Relaxed structures: V6AuSi

One point defect at a time was put into V6AuSi: Au-on-Si antisite; Au-on-V antisite; Si-on-Au antisite. The perfect cell has 32 atoms. Its lattice was held, and the atoms relaxed.

V6AuSi (Pm-3), spin-polarized, relaxed in r2SCAN:
{"group": "Pm-3", "cell": {"a": 4.768}, "sites": [["Au", "1a", 0, 0, 0], ["Si", "1b", 0.5, 0.5, 0.5], ["V", "6g", 0, 0.2571, 0.5]]}

V6AuSi (Pm-3), spin-polarized, relaxed in PBEsol:
{"group": "Pm-3", "cell": {"a": 4.734}, "sites": [["Au", "1a", 0, 0, 0], ["Si", "1b", 0.5, 0.5, 0.5], ["V", "6g", 0, 0.259, 0.5]]}

A neutral Au-on-Si antisite in V6AuSi (Pm-3), 32-atom cell, spin-polarized, relaxed in r2SCAN:
{"group": "Im-3", "cell": {"a": 9.537}, "sites": [["Au", "2a", 0, 0, 0], ["Au", "8c", 0.25, 0.25, 0.25], ["Si", "6b", 0, 0, 0.5], ["V", "24g", 0, 0.2458, 0.3762], ["V", "24g", 0, 0.263, 0.1212]]}

A neutral Au-on-Si antisite in V6AuSi (Pm-3), 32-atom cell, spin-polarized, relaxed in PBEsol:
{"group": "Im-3", "cell": {"a": 9.468}, "sites": [["Au", "2a", 0, 0, 0], ["Au", "8c", 0.25, 0.25, 0.25], ["Si", "6b", 0, 0, 0.5], ["V", "24g", 0, 0.2461, 0.3766], ["V", "24g", 0, 0.2621, 0.1209]]}

A neutral Au-on-V antisite in V6AuSi (Pm-3), 32-atom cell, spin-polarized, relaxed in r2SCAN (doubtful):
{"group": "Imm2", "cell": {"a": 9.537, "b": 9.537, "c": 9.537}, "sites": [["Au", "2b", 0, 0.5, 0.8799], ["Au", "4c", 0.2453, 0, 0.7521], ["Au", "4c", 0.2458, 0, 0.2475], ["Si", "4d", 0, 0.2447, 0.0056], ["Si", "4d", 0, 0.2476, 0.4997], ["V", "2a", 0, 0, 0.1221], ["V", "2a", 0, 0, 0.3804], ["V", "2a", 0, 0, 0.6214], ["V", "2a", 0, 0, 0.8815], ["V", "2b", 0, 0.5, 0.1429], ["V", "2b", 0, 0.5, 0.3778], ["V", "2b", 0, 0.5, 0.6075], ["V", "8e", 0.1209, 0.2514, 0.7464], ["V", "8e", 0.1223, 0.2537, 0.2492], ["V", "8e", 0.2475, 0.127, 0.4991], ["V", "8e", 0.2497, 0.3672, 0.4994]]}

A neutral Au-on-V antisite in V6AuSi (Pm-3), 32-atom cell, spin-polarized, relaxed in PBEsol:
{"group": "Imm2", "cell": {"a": 9.468, "b": 9.468, "c": 9.468}, "sites": [["Au", "2b", 0, 0.5, 0.8793], ["Au", "4c", 0.2445, 0, 0.7523], ["Au", "4c", 0.2449, 0, 0.2472], ["Si", "4d", 0, 0.245, 0.006], ["Si", "4d", 0, 0.2464, 0.499], ["V", "2a", 0, 0, 0.1204], ["V", "2a", 0, 0, 0.3778], ["V", "2a", 0, 0, 0.6209], ["V", "2a", 0, 0, 0.8842], ["V", "2b", 0, 0.5, 0.1442], ["V", "2b", 0, 0.5, 0.3781], ["V", "2b", 0, 0.5, 0.6058], ["V", "8e", 0.1199, 0.2514, 0.7462], ["V", "8e", 0.1213, 0.2541, 0.2503], ["V", "8e", 0.2481, 0.1269, 0.4993], ["V", "8e", 0.2499, 0.1342, 0.9993]]}

A neutral Si-on-Au antisite in V6AuSi (Pm-3), 32-atom cell, spin-polarized, relaxed in r2SCAN:
{"group": "Im-3", "cell": {"a": 9.537}, "sites": [["Au", "6b", 0, 0, 0.5], ["Si", "2a", 0, 0, 0], ["Si", "8c", 0.25, 0.25, 0.25], ["V", "24g", 0, 0.129, 0.2418], ["V", "24g", 0, 0.373, 0.2508]]}

A neutral Si-on-Au antisite in V6AuSi (Pm-3), 32-atom cell, spin-polarized, relaxed in PBEsol:
{"group": "Im-3", "cell": {"a": 9.468}, "sites": [["Au", "6b", 0, 0, 0.5], ["Si", "2a", 0, 0, 0], ["Si", "8c", 0.25, 0.25, 0.25], ["V", "24g", 0, 0.1299, 0.2421], ["V", "24g", 0, 0.3732, 0.2514]]}
